Relaxed structures: ZnSiO3

A uniaxial stress strained ZnSiO3 along [010]. Positive strain is tensile. Indices refer to the conventional cell of the ordered crystal (C2/m). The atoms and the rest of the lattice relaxed, so that the only stress is the imposed one.

ZnSiO3 (C2/m), -0.75% uniaxial strain along [010], relaxed in PBEsol (Quantum ESPRESSO):
{"group": "C2/m", "cell": {"a": 12.229, "b": 2.797, "c": 5.72, "beta": 105.33}, "sites": [["O", "4i", 0.0233, 0.5, 0.2726], ["O", "4i", 0.1726, 0, 0.1322], ["O", "4i", 0.1825, 0, 0.5575], ["Si", "4i", 0.1628, 0.5, 0.3168], ["Zn", "4i", 0.0854, 0, 0.7897]]}

ZnSiO3 (C2/m), -1.5% uniaxial strain along [010], relaxed in PBEsol (Quantum ESPRESSO):
{"group": "C2/m", "cell": {"a": 12.273, "b": 2.776, "c": 5.716, "beta": 105.27}, "sites": [["O", "4i", 0.0235, 0.5, 0.2728], ["O", "4i", 0.1727, 0, 0.1318], ["O", "4i", 0.1824, 0, 0.5574], ["Si", "4i", 0.1625, 0.5, 0.3173], ["Zn", "4i", 0.0855, 0, 0.7896]]}

ZnSiO3 (C2/m), -2.25% uniaxial strain along [010], relaxed in PBEsol (Quantum ESPRESSO):
{"group": "C2/m", "cell": {"a": 12.317, "b": 2.755, "c": 5.711, "beta": 105.22}, "sites": [["O", "4i", 0.0238, 0.5, 0.273], ["O", "4i", 0.1728, 0, 0.1313], ["O", "4i", 0.1824, 0, 0.5573], ["Si", "4i", 0.1623, 0.5, 0.3176], ["Zn", "4i", 0.0856, 0, 0.7894]]}

ZnSiO3 (C2/m), -2.25% uniaxial strain along [010], other dimensions held, relaxed in PBEsol (Quantum ESPRESSO):
{"group": "C2/m", "cell": {"a": 12.187, "b": 2.755, "c": 5.723, "beta": 105.38}, "sites": [["O", "4i", 0.0227, 0.5, 0.2707], ["O", "4i", 0.174, 0, 0.1325], ["O", "4i", 0.1817, 0, 0.5558], ["Si", "4i", 0.1623, 0.5, 0.3174], ["Zn", "4i", 0.0874, 0, 0.7913]]}
